Relaxed structures: Pd10SeS7

A uniaxial stress strained Pd10SeS7 along [010]. Positive strain is tensile. Indices refer to the conventional cell of the ordered crystal (P1). The atoms and the rest of the lattice relaxed, so that the only stress is the imposed one.

Pd10SeS7 (P1), -2% uniaxial strain along [010], relaxed in r2SCAN:
18
Lattice="-6.3629 -0.0168 0.0019 0.0186 -0.004 4.5511 2.2224 10.586 -0.0103" pbc="T T T"
S -1.254 9.078 0.18
S -4.36 6.678 0.641
Pd -4.217 3.358 0.739
Pd -0.952 5.246 0.738
Pd -2.13 0.011 1.479
Pd -3.135 8.731 1.531
S -5.528 1.396 1.653
S -2.332 3.756 2.076
Pd -5.229 5.265 2.279
Se -1.77 6.818 2.461
S 1.358 9.186 2.887
Pd -1.042 1.892 2.985
Pd -4.264 -0.002 3.067
Pd -3.135 5.228 3.783
S 0.311 3.83 3.902
Pd 0.168 7.208 3.879
S -2.903 1.507 4.356
Pd -0.009 0.02 4.541

Pd10SeS7 (P1), -2% uniaxial strain along [010], relaxed in PBEsol:
18
Lattice="-6.321 0.001 0.0002 0.0197 -0.0049 4.4999 2.1785 10.4396 -0.0116" pbc="T T T"
S -1.273 8.958 0.166
S -4.346 6.612 0.637
Pd -4.208 3.3 0.735
Pd -0.96 5.165 0.717
Pd -2.117 0.008 1.466
Pd -3.148 8.602 1.503
S -5.491 1.399 1.634
S -2.332 3.718 2.056
Pd -5.212 5.212 2.253
Se -1.767 6.729 2.423
S 1.323 9.059 2.853
Pd -4.232 0.014 3.025
Pd -1.034 1.894 2.953
Pd -3.131 5.173 3.748
Pd 0.157 7.138 3.837
S 0.299 3.766 3.854
S -2.884 1.489 4.313
Pd -0.007 0.024 4.489

Pd10SeS7 (P1), -1% uniaxial strain along [010], relaxed in r2SCAN:
18
Lattice="-6.4278 -0.0179 0.0019 0.0189 -0.0034 4.5123 2.2461 10.5873 -0.0088" pbc="T T T"
S -1.267 9.079 0.186
S -4.405 6.682 0.631
Pd -4.26 3.353 0.733
Pd -0.959 5.247 0.732
Pd -2.15 0.011 1.466
Pd -3.165 8.726 1.52
S -5.587 1.398 1.643
S -2.357 3.757 2.052
Pd -5.282 5.265 2.259
Se -1.785 6.818 2.447
S 1.375 9.184 2.859
Pd -4.31 -0.002 3.042
Pd -1.053 1.898 2.959
Pd -3.169 5.228 3.75
Pd 0.171 7.214 3.848
S 0.317 3.829 3.873
S -2.932 1.507 4.313
Pd -0.009 0.02 4.502

Pd10SeS7 (P1), -1% uniaxial strain along [010], relaxed in PBEsol:
18
Lattice="-6.3855 -0.0001 0 0.02 -0.0046 4.458 2.2024 10.4457 -0.0107" pbc="T T T"
S -1.285 8.964 0.171
S -4.391 6.619 0.626
Pd -4.25 3.296 0.729
Pd -0.968 5.168 0.711
Pd -2.137 0.008 1.453
Pd -3.178 8.601 1.49
S -5.55 1.401 1.624
S -2.356 3.72 2.031
Pd -5.263 5.214 2.232
Se -1.783 6.734 2.408
S 1.34 9.06 2.823
Pd -1.045 1.9 2.926
Pd -4.278 0.013 2.997
Pd -3.163 5.175 3.713
S 0.305 3.766 3.822
Pd 0.16 7.147 3.802
S -2.913 1.49 4.267
Pd -0.007 0.023 4.447

Pd10SeS7 (P1), +1% uniaxial strain along [010], relaxed in r2SCAN:
18
Lattice="-6.558 -0.0211 0.0018 0.0193 -0.0025 4.4371 2.2957 10.5882 -0.0064" pbc="T T T"
S -1.292 9.08 0.199
S -4.496 6.686 0.612
Pd -4.345 3.339 0.721
Pd -0.972 5.248 0.722
Pd -2.189 0.011 1.44
Pd -3.225 8.713 1.498
S -5.704 1.399 1.625
S -2.408 3.758 2.004
Pd -5.386 5.262 2.222
Se -1.814 6.816 2.424
S 1.41 9.18 2.805
Pd -1.073 1.909 2.909
Pd -4.401 -0.005 2.994
Pd -3.235 5.226 3.686
S 0.329 3.826 3.817
Pd 0.178 7.224 3.787
S -2.988 1.505 4.228
Pd -0.009 0.02 4.427

Pd10SeS7 (P1), +1% uniaxial strain along [010], relaxed in PBEsol:
18
Lattice="-6.5148 -0.0014 -0.0001 0.0205 -0.0034 4.3789 2.2492 10.4464 -0.0077" pbc="T T T"
S -1.311 8.963 0.186
S -4.482 6.626 0.606
Pd -4.336 3.283 0.716
Pd -0.985 5.17 0.7
Pd -2.175 0.009 1.426
Pd -3.239 8.589 1.467
S -5.666 1.406 1.606
S -2.408 3.72 1.98
Pd -5.369 5.214 2.192
Se -1.815 6.734 2.384
S 1.374 9.055 2.765
Pd -4.367 0.012 2.946
Pd -1.066 1.913 2.873
Pd -3.231 5.174 3.646
Pd 0.166 7.158 3.738
S 0.315 3.763 3.765
S -2.969 1.491 4.177
Pd -0.006 0.024 4.368

Pd10SeS7 (P1), +2% uniaxial strain along [010], relaxed in r2SCAN:
18
Lattice="-6.6229 -0.0254 0.0022 0.0194 -0.0012 4.4018 2.3245 10.586 -0.0035" pbc="T T T"
S -1.301 9.077 0.21
S -4.536 6.684 0.605
Pd -4.387 3.329 0.715
Pd -0.976 5.247 0.718
Pd -2.208 0.01 1.427
Pd -3.251 8.702 1.491
S -5.763 1.397 1.617
S -2.433 3.757 1.979
Pd -5.436 5.258 2.205
Se -1.825 6.812 2.417
S 1.432 9.176 2.782
Pd -1.084 1.914 2.885
Pd -4.448 -0.008 2.972
Pd -3.267 5.222 3.656
S 0.334 3.825 3.791
Pd 0.186 7.229 3.761
S -3.016 1.502 4.186
Pd -0.01 0.021 4.392

Pd10SeS7 (P1), +2% uniaxial strain along [010], relaxed in PBEsol:
18
Lattice="-6.5793 -0.0049 0 0.0207 -0.0024 4.3404 2.277 10.4483 -0.0054" pbc="T T T"
S -1.319 8.964 0.195
S -4.524 6.627 0.597
Pd -4.379 3.274 0.709
Pd -0.991 5.172 0.694
Pd -2.194 0.008 1.413
Pd -3.265 8.582 1.458
S -5.724 1.405 1.598
S -2.433 3.72 1.953
Pd -5.42 5.212 2.173
Se -1.827 6.734 2.375
S 1.396 9.055 2.739
Pd -1.076 1.919 2.847
Pd -4.411 0.009 2.921
Pd -3.263 5.173 3.613
S 0.32 3.762 3.736
Pd 0.173 7.166 3.708
S -2.997 1.489 4.132
Pd -0.006 0.025 4.33

Pd10SeS7 (P1), +2% uniaxial strain along [010], other dimensions held, relaxed in r2SCAN:
18
Lattice="-6.6229 -0.0195 0.0019 0.0195 -0.003 4.4747 2.3151 10.5868 -0.0077" pbc="T T T"
S -1.314 9.083 0.205
S -4.548 6.68 0.61
Pd -4.385 3.342 0.724
Pd -0.98 5.248 0.733
Pd -2.208 0.011 1.446
Pd -3.258 8.715 1.513
S -5.767 1.393 1.644
S -2.438 3.76 2.016
Pd -5.439 5.262 2.238
Se -1.829 6.814 2.448
S 1.426 9.184 2.824
Pd -1.087 1.907 2.933
Pd -4.448 -0.004 3.027
Pd -3.271 5.227 3.709
Pd 0.177 7.221 3.819
S 0.337 3.834 3.854
S -3.012 1.502 4.26
Pd -0.01 0.019 4.466

Pd10SeS7 (P1), +2% uniaxial strain along [010], other dimensions held, relaxed in PBEsol:
18
Lattice="-6.5793 0.0001 0 0.0207 -0.0039 4.4178 2.269 10.4459 -0.009" pbc="T T T"
S -1.332 8.967 0.192
S -4.535 6.62 0.604
Pd -4.378 3.283 0.718
Pd -0.995 5.171 0.711
Pd -2.194 0.008 1.433
Pd -3.272 8.59 1.482
S -5.727 1.4 1.625
S -2.439 3.723 1.993
Pd -5.423 5.214 2.21
Se -1.83 6.732 2.41
S 1.391 9.061 2.785
Pd -1.077 1.912 2.898
Pd -4.412 0.013 2.978
Pd -3.266 5.175 3.671
S 0.321 3.771 3.803
Pd 0.165 7.158 3.771
S -2.992 1.487 4.21
Pd -0.006 0.023 4.407
